Computed properties of TiRuPt2Si5 (P3m1)

TiRuPt2Si5 was built from TiRuNi2Si5 (P3m1; itself made from NiSi2 by substitution) by replacing Ni by Pt.

Method
r2SCAN: meta-GGA DFT (VASP), gave the structure
PBEsol: plane-wave DFT (GPAW), relaxed for itself
PET-OMat-S: machine-learned potential, relaxed for itself

Computing times, on virtual CPUs of a shared AMD EPYC server
Method | k-points | One run
r2SCAN (VASP) | 9×9×3 | not given
PBEsol (GPAW) | 9×9×3 | 2.5 min on 4 CPUs
r2SCAN-L (VASP) | 9×9×3 | not given
MS2 (VASP) | 9×9×3 | not given
PET-OMat-S | n/a | under 1 s on 1 CPU
One run is the wall time to compute the 9-atom cell from scratch, at fixed geometry with those k-points, plus any analysis of its bands, orbitals and charges, which differs between methods.

Optical values are for the mean permittivity over polarisations, from direct transitions, broadened by 0.1 eV or more, and lack excitons, local fields and phonons. They have a k-mesh of their own (12×12×4), which can leave them a few per cent off. Free electrons have Gaussian fillings of 0.2 eV here, and an assumed damping of 0.1 eV. In tests on known metals, the reflectance of orange or red light was typically 5 points off, but up to 30 in coloured ones such as copper and gold. In tests on known crystals, the index and extinction at 193 nm were typically 0.1 off, and at times 0.6. The density of states is a broadened average over interpolated bands, and can be 20% or more from the value at the Fermi level itself.

Structure
data_TiRuPt2Si5
_symmetry_space_group_name_H-M 'P3m1'
_symmetry_Int_Tables_number 156
_cell_length_a 4.004
_cell_length_b 4.004
_cell_length_c 10.309
_cell_angle_alpha 90
_cell_angle_beta 90
_cell_angle_gamma 120
loop_
_atom_site_label
_atom_site_fract_x
_atom_site_fract_y
_atom_site_fract_z
Si1 0.6667 0.3333 0.8987
Si2 0 0 0.7491
Si3 0.3333 0.6667 0.5829
Si4 0.6667 0.3333 0.4273
Si5 0.3333 0.6667 0.0871
Ti1 0 0 0.2511
Pt1 0 0 0.9991
Pt2 0.3333 0.6667 0.3406
Ru1 0.6667 0.3333 0.6642

Stability
At 0 K, PET-OMat-S finds no imaginary vibration in a supercell of 36 atoms.

Properties
Property | r2SCAN | PBEsol | PET-OMat-S
Formation energy (eV/atom) | −0.562 | −0.563 | −0.543
Volume per atom (Å³) | 15.91 | 15.84 | 16.22
Reflectance at 589 nm (%) | 41.5 | 45.6 | n/a
Refractive index at 589 nm | 3.13 | 3.31 | n/a
Extinction coefficient at 193 nm | 2.49 | 2.60 | n/a
Bulk modulus (GPa) | n/a | n/a | 157
Density of states at E_F (states/eV per atom) | 0.33 | 0.36 | n/a

It has no band gap in r2SCAN.